Relaxed structures: Rh4Zn3Sb

Films of Rh4Zn3Sb with (100) faces were cut to different thicknesses. Each has the bulk's composition, and bare surfaces. Indices refer to the conventional cell of the ordered crystal (I4/mmm). The in-plane lattice was held at the bulk's, and all atoms relaxed.

Rh4Zn3Sb (I4/mmm), relaxed in r2SCAN+D3(BJ):
{"group": "I4/mmm", "cell": {"a": 4.3, "c": 12.017}, "sites": [["Rh", "8g", 0, 0.5, 0.1259], ["Sb", "2b", 0, 0, 0.5], ["Zn", "2a", 0, 0, 0], ["Zn", "4e", 0, 0, 0.2443]]}

The (100) surface of Rh4Zn3Sb (I4/mmm), 4.3 Å film, relaxed in r2SCAN:
16
Lattice="12.0845 0 0 0 4.3231 0 0 0 15.1533" pbc="T T F"
Sb 0 2.162 6.208
Rh 1.525 0 6.514
Rh 10.559 0 6.514
Zn 3.17 2.162 6.458
Zn 6.042 2.162 6.49
Zn 8.914 2.162 6.458
Rh 4.55 0 6.757
Rh 7.535 0 6.757
Rh 1.493 2.162 8.396
Rh 10.592 2.162 8.396
Rh 4.517 2.162 8.64
Rh 7.567 2.162 8.64
Zn 0 0 8.663
Zn 2.872 0 8.695
Zn 9.212 0 8.695
Sb 6.042 0 8.946

The (100) surface of Rh4Zn3Sb (I4/mmm), 4.3 Å film, relaxed in PBEsol:
16
Lattice="12.0286 0 0 0 4.3065 0 0 0 15.1533" pbc="T T F"
Sb 0 2.153 6.216
Zn 3.143 2.153 6.433
Zn 8.885 2.153 6.433
Rh 1.52 0 6.544
Rh 10.509 0 6.544
Zn 6.014 2.153 6.468
Rh 4.521 0 6.76
Rh 7.507 0 6.76
Rh 1.493 2.153 8.393
Rh 10.536 2.153 8.393
Rh 4.495 2.153 8.61
Rh 7.534 2.153 8.61
Zn 0 0 8.685
Zn 2.871 0 8.72
Zn 9.158 0 8.72
Sb 6.014 0 8.937

The (100) surface of Rh4Zn3Sb (I4/mmm), 4.3 Å film, relaxed in r2SCAN+D3(BJ):
16
Lattice="12.0168 0 0 0 4.2997 0 0 0 15.1533" pbc="T T F"
Sb 0 2.15 6.2
Zn 3.152 2.15 6.445
Zn 8.865 2.15 6.445
Rh 1.523 0 6.511
Rh 10.493 0 6.511
Zn 6.008 2.15 6.482
Rh 4.523 0 6.756
Rh 7.493 0 6.756
Rh 1.485 2.15 8.397
Rh 10.532 2.15 8.397
Rh 4.485 2.15 8.642
Rh 7.532 2.15 8.642
Zn 0 0 8.671
Zn 2.857 0 8.708
Zn 9.16 0 8.708
Sb 6.008 0 8.954

The (100) surface of Rh4Zn3Sb (I4/mmm), 6.5 Å film, relaxed in r2SCAN:
24
Lattice="12.0845 0 0 0 4.3231 0 0 0 17.3065" pbc="T T F"
Zn 6.042 2.162 6.334
Sb 0 2.162 6.371
Zn 3.129 2.162 6.513
Zn 8.955 2.162 6.513
Rh 1.504 0 6.585
Rh 4.521 0 6.614
Rh 7.564 0 6.614
Rh 10.581 0 6.585
Zn 0 0 8.653
Zn 2.954 0 8.653
Sb 6.042 0 8.653
Zn 9.131 0 8.653
Rh 1.505 2.162 8.653
Rh 4.543 2.162 8.653
Rh 7.541 2.162 8.653
Rh 10.58 2.162 8.653
Rh 1.504 0 10.721
Rh 4.521 0 10.692
Rh 7.564 0 10.692
Rh 10.581 0 10.721
Zn 3.129 2.162 10.793
Zn 8.955 2.162 10.793
Sb 0 2.162 10.935
Zn 6.042 2.162 10.973

The (100) surface of Rh4Zn3Sb (I4/mmm), 6.5 Å film, relaxed in PBEsol:
24
Lattice="12.0286 0 0 0 4.3065 0 0 0 17.3065" pbc="T T F"
Zn 6.014 2.153 6.346
Sb 0 2.153 6.377
Zn 3.105 2.153 6.505
Zn 8.924 2.153 6.505
Rh 1.498 0 6.594
Rh 4.495 0 6.624
Rh 7.534 0 6.624
Rh 10.53 0 6.594
Zn 0 0 8.653
Zn 2.941 0 8.653
Sb 6.014 0 8.653
Zn 9.088 0 8.653
Rh 1.496 2.153 8.653
Rh 4.514 2.153 8.653
Rh 7.515 2.153 8.653
Rh 10.533 2.153 8.653
Rh 1.498 0 10.713
Rh 4.495 0 10.682
Rh 7.534 0 10.682
Rh 10.53 0 10.713
Zn 3.105 2.153 10.802
Zn 8.924 2.153 10.802
Sb 0 2.153 10.93
Zn 6.014 2.153 10.961

The (100) surface of Rh4Zn3Sb (I4/mmm), 6.5 Å film, relaxed in r2SCAN+D3(BJ):
24
Lattice="12.0168 0 0 0 4.2997 0 0 0 17.3065" pbc="T T F"
Zn 6.008 2.15 6.329
Sb 0 2.15 6.368
Zn 3.109 2.15 6.506
Zn 8.907 2.15 6.506
Rh 1.501 0 6.582
Rh 4.496 0 6.611
Rh 7.521 0 6.611
Rh 10.516 0 6.582
Zn 0 0 8.653
Zn 2.938 0 8.653
Sb 6.008 0 8.653
Zn 9.079 0 8.653
Rh 1.497 2.15 8.653
Rh 4.512 2.15 8.653
Rh 7.505 2.15 8.653
Rh 10.519 2.15 8.653
Rh 1.501 0 10.725
Rh 4.496 0 10.696
Rh 7.521 0 10.696
Rh 10.516 0 10.725
Zn 3.109 2.15 10.801
Zn 8.907 2.15 10.801
Sb 0 2.15 10.939
Zn 6.008 2.15 10.978

The (100) surface of Rh4Zn3Sb (I4/mmm), 8.6 Å film, relaxed in r2SCAN:
32
Lattice="12.0845 0 0 0 4.3231 0 0 0 19.4598" pbc="T T F"
Sb 0 2.162 6.288
Zn 6.042 2.162 6.368
Zn 3.136 2.162 6.489
Zn 8.949 2.162 6.489
Rh 1.518 0 6.565
Rh 10.566 0 6.565
Rh 4.523 0 6.661
Rh 7.561 0 6.661
Zn 0 0 8.611
Rh 1.517 2.162 8.593
Rh 10.568 2.162 8.593
Zn 2.952 0 8.684
Sb 6.042 0 8.72
Zn 9.132 0 8.684
Rh 4.537 2.162 8.689
Rh 7.548 2.162 8.689
Sb 0 2.162 10.74
Rh 1.505 0 10.77
Rh 10.579 0 10.77
Zn 3.09 2.162 10.776
Zn 6.042 2.162 10.849
Zn 8.995 2.162 10.776
Rh 4.525 0 10.867
Rh 7.559 0 10.867
Rh 1.519 2.162 12.799
Rh 10.566 2.162 12.799
Rh 4.524 2.162 12.894
Rh 7.561 2.162 12.894
Zn 2.906 0 12.971
Zn 9.178 0 12.971
Zn 0 0 13.092
Sb 6.042 0 13.172

The (100) surface of Rh4Zn3Sb (I4/mmm), 8.6 Å film, relaxed in PBEsol:
32
Lattice="12.0286 0 0 0 4.3065 0 0 0 19.4598" pbc="T T F"
Sb 0 2.153 6.302
Zn 6.014 2.153 6.375
Zn 3.109 2.153 6.477
Zn 8.92 2.153 6.477
Rh 1.51 0 6.59
Rh 10.518 0 6.59
Rh 4.494 0 6.673
Rh 7.535 0 6.673
Zn 0 0 8.633
Rh 1.51 2.153 8.6
Rh 10.518 2.153 8.6
Zn 2.941 0 8.697
Sb 6.014 0 8.722
Zn 9.088 0 8.697
Rh 4.511 2.153 8.677
Rh 7.518 2.153 8.677
Sb 0 2.153 10.738
Rh 1.504 0 10.783
Rh 10.525 0 10.783
Zn 3.073 2.153 10.763
Zn 6.014 2.153 10.827
Zn 8.955 2.153 10.763
Rh 4.504 0 10.86
Rh 7.525 0 10.86
Rh 1.52 2.153 12.787
Rh 10.508 2.153 12.787
Rh 4.504 2.153 12.87
Rh 7.525 2.153 12.87
Zn 2.906 0 12.982
Zn 9.123 0 12.982
Zn 0 0 13.085
Sb 6.014 0 13.158

The (100) surface of Rh4Zn3Sb (I4/mmm), 8.6 Å film, relaxed in r2SCAN+D3(BJ):
32
Lattice="12.0168 0 0 0 4.2997 0 0 0 19.4598" pbc="T T F"
Sb 0 2.15 6.287
Zn 6.008 2.15 6.366
Zn 3.117 2.15 6.485
Zn 8.899 2.15 6.485
Rh 1.515 0 6.568
Rh 10.502 0 6.568
Rh 4.498 0 6.661
Rh 7.518 0 6.661
Zn 0 0 8.614
Rh 1.51 2.15 8.594
Rh 10.507 2.15 8.594
Zn 2.939 0 8.688
Sb 6.008 0 8.723
Zn 9.078 0 8.688
Rh 4.508 2.15 8.69
Rh 7.509 2.15 8.69
Sb 0 2.15 10.737
Rh 1.5 0 10.77
Rh 10.516 0 10.77
Zn 3.07 2.15 10.772
Zn 6.008 2.15 10.845
Zn 8.947 2.15 10.772
Rh 4.498 0 10.866
Rh 7.519 0 10.866
Rh 1.51 2.15 12.799
Rh 10.507 2.15 12.799
Rh 4.494 2.15 12.892
Rh 7.523 2.15 12.892
Zn 2.891 0 12.975
Zn 9.126 0 12.975
Zn 0 0 13.094
Sb 6.008 0 13.172

The (100) surface of Rh4Zn3Sb (I4/mmm), 10.8 Å film, relaxed in r2SCAN:
40
Lattice="12.0845 0 0 0 4.3231 0 0 0 21.6131" pbc="T T F"
Sb 0 2.162 6.306
Zn 6.042 2.162 6.35
Zn 3.115 2.162 6.484
Zn 8.969 2.162 6.484
Rh 1.509 0 6.571
Rh 4.508 0 6.637
Rh 7.577 0 6.637
Rh 10.575 0 6.571
Zn 0 0 8.625
Rh 1.505 2.162 8.631
Rh 10.579 2.162 8.631
Zn 2.937 0 8.666
Sb 6.042 0 8.665
Zn 9.148 0 8.666
Rh 4.521 2.162 8.678
Rh 7.563 2.162 8.678
Rh 1.509 0 10.807
Rh 4.507 0 10.807
Rh 7.578 0 10.807
Rh 10.576 0 10.807
Sb 0 2.162 10.807
Zn 3.075 2.162 10.807
Zn 6.042 2.162 10.807
Zn 9.009 2.162 10.807
Zn 2.937 0 12.947
Sb 6.042 0 12.948
Zn 9.148 0 12.947
Rh 4.521 2.162 12.935
Rh 7.563 2.162 12.935
Zn 0 0 12.988
Rh 1.505 2.162 12.982
Rh 10.579 2.162 12.982
Rh 1.509 0 15.042
Rh 4.508 0 14.976
Rh 7.577 0 14.976
Rh 10.575 0 15.042
Zn 3.115 2.162 15.129
Zn 8.969 2.162 15.129
Sb 0 2.162 15.307
Zn 6.042 2.162 15.263

The (100) surface of Rh4Zn3Sb (I4/mmm), 10.8 Å film, relaxed in PBEsol:
40
Lattice="12.0286 0 0 0 4.3065 0 0 0 21.6131" pbc="T T F"
Sb 0 2.153 6.323
Zn 6.014 2.153 6.367
Zn 3.093 2.153 6.481
Zn 8.935 2.153 6.481
Rh 1.502 0 6.593
Rh 10.526 0 6.593
Rh 4.481 0 6.656
Rh 7.548 0 6.656
Zn 0 0 8.64
Rh 1.499 2.153 8.639
Rh 10.529 2.153 8.639
Zn 2.926 0 8.678
Sb 6.014 0 8.675
Zn 9.102 0 8.678
Rh 4.496 2.153 8.681
Rh 7.533 2.153 8.681
Rh 1.504 0 10.807
Rh 4.483 0 10.807
Rh 7.545 0 10.807
Rh 10.524 0 10.807
Sb 0 2.153 10.807
Zn 3.058 2.153 10.807
Zn 6.014 2.153 10.807
Zn 8.971 2.153 10.807
Zn 2.926 0 12.935
Sb 6.014 0 12.938
Zn 9.102 0 12.935
Rh 4.496 2.153 12.933
Rh 7.533 2.153 12.933
Zn 0 0 12.973
Rh 1.499 2.153 12.975
Rh 10.529 2.153 12.975
Rh 1.502 0 15.02
Rh 4.481 0 14.957
Rh 7.548 0 14.957
Rh 10.526 0 15.02
Zn 3.093 2.153 15.132
Zn 8.935 2.153 15.132
Zn 6.014 2.153 15.246
Sb 0 2.153 15.29

The (100) surface of Rh4Zn3Sb (I4/mmm), 10.8 Å film, relaxed in r2SCAN+D3(BJ):
40
Lattice="12.0168 0 0 0 4.2997 0 0 0 21.6131" pbc="T T F"
Sb 0 2.15 6.311
Zn 6.008 2.15 6.353
Zn 3.097 2.15 6.485
Zn 8.92 2.15 6.485
Rh 1.505 0 6.579
Rh 4.483 0 6.642
Rh 7.534 0 6.642
Rh 10.512 0 6.579
Zn 0 0 8.633
Rh 1.499 2.15 8.638
Rh 10.518 2.15 8.638
Zn 2.923 0 8.674
Sb 6.008 0 8.671
Zn 9.094 0 8.674
Rh 4.492 2.15 8.684
Rh 7.525 2.15 8.684
Rh 1.503 0 10.807
Rh 4.48 0 10.807
Rh 7.537 0 10.807
Rh 10.514 0 10.807
Sb 0 2.15 10.807
Zn 3.055 2.15 10.807
Zn 6.008 2.15 10.807
Zn 8.962 2.15 10.807
Zn 2.923 0 12.939
Sb 6.008 0 12.942
Zn 9.094 0 12.939
Rh 4.492 2.15 12.929
Rh 7.525 2.15 12.929
Zn 0 0 12.98
Rh 1.499 2.15 12.975
Rh 10.518 2.15 12.975
Rh 1.505 0 15.034
Rh 4.483 0 14.971
Rh 7.534 0 14.971
Rh 10.512 0 15.034
Zn 3.097 2.15 15.128
Zn 8.92 2.15 15.128
Sb 0 2.15 15.302
Zn 6.008 2.15 15.261
